Relaxed structures: MoWO6

One point defect at a time was put into MoWO6: O vacancy (next to 1 W); Mo vacancy. The perfect cell has 32 atoms. Its lattice was held, and the atoms relaxed.

A neutral Mo vacancy in MoWO6 (P4mm), 32-atom cell, spin-polarized, relaxed in PBEsol (VASP):
{"group": "I4mm", "cell": {"a": 10.608, "c": 7.929}, "sites": [["Mo", "2a", 0, 0, 0.2688], ["Mo", "4b", 0, 0.5, 0.299], ["O", "2a", 0, 0, 0.4782], ["O", "2a", 0, 0, 0.79], ["O", "4b", 0, 0.5, 0.0154], ["O", "8c", 0.1223, 0.1223, 0.7827], ["O", "8c", 0.1258, 0.1258, 0.2242], ["O", "8c", 0.235, 0.235, 0.5037], ["O", "16e", 0.1242, 0.3757, 0.2617], ["W", "8c", 0.2416, 0.2416, 0.7278]]}
